Crystal record: Pb2CdS2Se (C2)

This crystal was modelled from Pb2CdS2Se (Imm2; itself made from PbS by substitution) by rearranging the S and Se atoms into a pattern of space group C2.

We optimised the atoms and lattice with plane-wave HSE06 in our DFT code, keeping the symmetry. We then ran r2SCAN+SOC (our DFT code) on the result. For comparison we relaxed it with r2SCAN (our DFT code).

Computing times, on virtual CPUs of a shared AMD EPYC server
Method | k-points | One run
HSE06 (our DFT code) | 5×5×4 | 2.5 min on 6 CPUs
HSE06 (VASP) | 2×2×2 | not given
r2SCAN (our DFT code) | 5×5×4 | 3.3 min on 1 CPU
r2SCAN+SOC (our DFT code) | 5×5×4 | 2 min on 4 CPUs
RS-DDH (our DFT code) | 3×3×2 | 64 s on 2 CPUs
One run is the wall time to compute the 12-atom cell from scratch, at fixed geometry with those k-points, plus any analysis of its bands, orbitals and charges, which differs between methods. One run of RS-DDH (our DFT code) leaves out the run for its permittivity. Semilocal runs correct the energies, forces and stresses of HSE06 (VASP) for a coarse k-mesh, and a single run's time leaves them out.

The formation energy's elemental references include the S8 molecule.

The crystal is monoclinic, C2 (No. 5), with a = 7.236 Å, b = 12.437 Å, c = 7.235 Å, β = 110.7°. Its sites are S 2a (0, 0.7624, 0), 2b (0, 0.2583, 1/2), 2a (0, 0.4106, 0), 2a (0, 0.0572, 0); Se 2b (0, 0.9097, 1/2), 2b (0, 0.5578, 1/2); Cd 4c (0.249, 0.9058, 0.241); Pb 4c (0.242, 0.2430, 0.247), 4c (0.250, 0.5785, 0.242).

At 0 K, PBEsol in our DFT code finds a vibration that is very soft or unstable. In HSE06 another ordering, of space group C2/m, lies 5 meV/atom lower.

Method | Band gap (eV) | Formation energy (eV/atom) | Volume per atom (Å³) | Harmonic-mean hole mass (m_e)
HSE06 | 1.03 | −0.577 | 25.37 | n/a
r2SCAN | 0.79 | −0.673 | 25.41 | 0.29
r2SCAN+SOC | 0.63 | n/a | n/a | 0.28

In HSE06 the gap is indirect; the conduction edge is mainly Cd s and Pb p. Local-orbital LDA in the program CP2K disagrees on the band gap, giving 0.25 eV. PBEsol in our DFT code disagrees on the band gap, giving 0.32 eV.